CuLaO2 (P4/mmm)

This crystal was built from CuBiO2 (P4mm; itself made from SnO by substitution) by replacing Bi by La.

LDA: plane-wave DFT (GPAW), gave the structure
PBE+U: plane-wave DFT (VASP; U = 7 eV on Cu d), relaxed for itself
MACE-MPA-0: machine-learned potential, relaxed for itself

Computing times, on virtual CPUs of a shared server
Method | k-points | One run
LDA (GPAW) | 10×10×11 | 3.1 min on 2 CPUs
PBE+U (VASP) | 10×10×11 | not given
SCAN (VASP) | 10×10×11 | not given
MACE-MPA-0 | n/a | under 1 s on 1 CPU
One run is the wall time to compute the 4-atom cell from scratch, at fixed geometry with those k-points, plus any analysis of its bands, orbitals and charges, which differs between methods.

A machine-learned potential finds that this structure, once disturbed, distorts and gains at least 127 meV per atom. The density of states is a broadened average over interpolated bands, and can be 20% or more from the value at the Fermi level itself. The Fermi velocity is from interpolated bands, which at times puts it 10 to 20% too low.

The crystal is tetragonal (P4/mmm). Its primitive cell in JSON:
{"lattice_angstrom": [[3.9516, 0.0, 0.0], [0.0, 3.9516, 0.0], [0.0, 0.0, 3.2627]], "species": ["O", "O", "Cu", "La"], "fractional": [[0.5, 0.0, 0.125], [0.0, 0.5, 0.125], [0.0, 0.0, 0.125], [0.5, 0.5, 0.625]]}

At 0 K, MACE-MPA-0 finds it unstable, with imaginary vibration in a supercell of 64 atoms (down to 58i cm⁻¹).

Formation energy (eV/atom): LDA gives −2.364, MACE-MPA-0 gives −2.250
Volume per atom (Å³): LDA gives 12.74, PBE+U gives 13.59, MACE-MPA-0 gives 13.69
Bulk modulus (GPa): MACE-MPA-0 gives 144
Density of states at E_F (states/eV per atom): LDA gives 0.23, PBE+U gives 0.20
Mean Fermi velocity (10⁵ m/s): LDA gives 5.5, PBE+U gives 5.0

It has no band gap in LDA, and the states at the Fermi level are mainly Cu d and O p.

A sample of this composition has been made, with a cell that fits R-3m (Miyasaka et al., 2009).